Relaxed structures: TiNiSi

One point defect at a time was put into TiNiSi: Si vacancy; Ni-on-Si antisite. The perfect cell has 24 atoms. Its lattice was held, and the atoms relaxed.

A neutral Si vacancy in TiNiSi (Pnma), 24-atom cell, relaxed in r2SCAN:
23
Lattice="-6.127 3.6414 0 6.127 3.6414 0 0 3.6414 -6.967" pbc="T T T"
Ni -2.261 8.193 -6.546
Ni 3.913 8.193 -6.534
Si 1.595 4.552 -6.099
Si 1.636 8.193 -6.136
Ti -0.176 6.505 -5.62
Ti -0.176 9.881 -5.62
Ti -3.146 6.363 -4.799
Ti 2.981 6.382 -4.799
Si -1.379 4.552 -4.285
Ni 0.917 4.552 -3.916
Ni 0.889 8.193 -3.91
Ni -0.886 2.635 -3.066
Ni -0.886 6.469 -3.066
Si 1.44 2.741 -2.664
Si 1.44 6.362 -2.664
Ti 3.286 4.552 -2.273
Ti -2.933 4.552 -2.223
Ti 0.144 0.91 -1.273
Ti 0.107 4.552 -1.283
Si -1.649 2.733 -0.809
Si -1.649 6.371 -0.809
Ni -3.951 2.73 -0.438
Ni 2.176 2.733 -0.438

A neutral Si vacancy in TiNiSi (Pnma), 24-atom cell, relaxed in PBEsol:
23
Lattice="-6.0909 3.6266 0 6.0909 3.6266 0 0 3.6266 -6.9509" pbc="T T T"
Ni -2.238 8.16 -6.527
Ni 3.9 8.16 -6.522
Si 1.577 4.533 -6.082
Si 1.631 8.16 -6.113
Ti -0.182 6.478 -5.611
Ti -0.182 9.842 -5.611
Ti -3.131 6.345 -4.778
Ti 2.96 6.348 -4.778
Si -1.374 4.533 -4.282
Ni 0.914 4.533 -3.901
Ni 0.875 8.16 -3.9
Ni -0.885 2.618 -3.065
Ni -0.885 6.448 -3.065
Si 1.435 2.727 -2.651
Si 1.435 6.339 -2.651
Ti 3.274 4.533 -2.285
Ti -2.913 4.533 -2.218
Ti 0.148 0.907 -1.27
Ti 0.114 4.533 -1.278
Si -1.636 2.721 -0.817
Si -1.636 6.345 -0.817
Ni -3.933 2.72 -0.432
Ni 2.158 2.72 -0.432

A neutral Si vacancy in TiNiSi (Pnma), 24-atom cell, relaxed in r2SCAN+rVV10:
23
Lattice="-6.1123 3.6341 0 6.1123 3.6341 0 0 3.6341 -6.9534" pbc="T T T"
Ni -2.253 8.177 -6.529
Ni 3.906 8.177 -6.52
Si 1.589 4.543 -6.087
Si 1.634 8.177 -6.123
Ti -0.178 6.494 -5.608
Ti -0.178 9.859 -5.608
Ti -3.138 6.353 -4.787
Ti 2.974 6.366 -4.787
Si -1.375 4.543 -4.277
Ni 0.915 4.543 -3.908
Ni 0.885 8.177 -3.902
Ni -0.886 2.626 -3.062
Ni -0.886 6.459 -3.062
Si 1.437 2.736 -2.659
Si 1.437 6.349 -2.659
Ti 3.282 4.543 -2.276
Ti -2.926 4.543 -2.218
Ti 0.145 0.909 -1.27
Ti 0.109 4.543 -1.28
Si -1.645 2.727 -0.809
Si -1.645 6.358 -0.809
Ni -3.943 2.725 -0.436
Ni 2.17 2.726 -0.436

A neutral Ni-on-Si antisite in TiNiSi (Pnma), 24-atom cell, relaxed in r2SCAN:
24
Lattice="-6.127 3.6414 0 6.127 3.6414 0 0 3.6414 -6.967" pbc="T T T"
Ni -2.251 8.193 -6.586
Ni 3.924 8.193 -6.533
Si 1.602 4.552 -6.136
Si 1.643 8.193 -6.111
Ti -0.173 6.443 -5.652
Ti -0.173 9.943 -5.652
Ti -3.159 6.387 -4.773
Ti 2.968 6.358 -4.773
Si -1.398 4.552 -4.311
Ni -1.465 8.193 -4.33
Ni 0.895 4.552 -3.929
Ni 0.889 8.193 -3.895
Ni -0.858 2.761 -3.017
Ni -0.858 6.343 -3.017
Si 1.44 2.746 -2.649
Si 1.44 6.358 -2.649
Ti 3.279 4.552 -2.324
Ti -2.928 4.552 -2.218
Ti 0.123 0.91 -1.284
Ti 0.135 4.552 -1.248
Si -1.654 2.731 -0.825
Si -1.654 6.373 -0.825
Ni -3.948 2.722 -0.433
Ni 2.179 2.74 -0.433

A neutral Ni-on-Si antisite in TiNiSi (Pnma), 24-atom cell, relaxed in PBEsol:
24
Lattice="-6.0909 3.6266 0 6.0909 3.6266 0 0 3.6266 -6.9509" pbc="T T T"
Ni -2.235 8.16 -6.569
Ni 3.908 8.16 -6.521
Si 1.586 4.533 -6.113
Si 1.633 8.16 -6.094
Ti -0.178 6.422 -5.644
Ti -0.178 9.898 -5.644
Ti 2.947 6.335 -4.758
Ti -3.144 6.358 -4.758
Si -1.39 4.533 -4.307
Ni -1.463 8.16 -4.329
Ni 0.894 4.533 -3.913
Ni 0.88 8.16 -3.885
Ni -0.857 2.745 -3.015
Ni -0.857 6.322 -3.015
Si 1.436 2.734 -2.636
Si 1.436 6.333 -2.636
Ti 3.266 4.533 -2.319
Ti -2.908 4.533 -2.217
Ti 0.128 0.907 -1.278
Ti 0.14 4.533 -1.243
Si -1.64 2.721 -0.83
Si -1.64 6.346 -0.83
Ni -3.928 2.714 -0.428
Ni 2.163 2.726 -0.428

A neutral Ni-on-Si antisite in TiNiSi (Pnma), 24-atom cell, relaxed in r2SCAN+rVV10:
24
Lattice="-6.1123 3.6341 0 6.1123 3.6341 0 0 3.6341 -6.9534" pbc="T T T"
Ni -2.244 8.177 -6.572
Ni 3.916 8.177 -6.52
Si 1.597 4.543 -6.123
Si 1.639 8.177 -6.098
Ti -0.173 6.431 -5.641
Ti -0.173 9.923 -5.641
Ti 2.961 6.344 -4.763
Ti -3.151 6.375 -4.763
Si -1.395 4.543 -4.304
Ni -1.461 8.177 -4.323
Ni 0.893 4.543 -3.921
Ni 0.886 8.177 -3.886
Ni -0.857 2.754 -3.012
Ni -0.857 6.331 -3.012
Si 1.437 2.741 -2.643
Si 1.437 6.345 -2.643
Ti 3.272 4.543 -2.318
Ti -2.921 4.543 -2.215
Ti 0.124 0.909 -1.281
Ti 0.135 4.543 -1.245
Si -1.649 2.725 -0.825
Si -1.649 6.36 -0.825
Ni -3.939 2.717 -0.432
Ni 2.174 2.734 -0.432
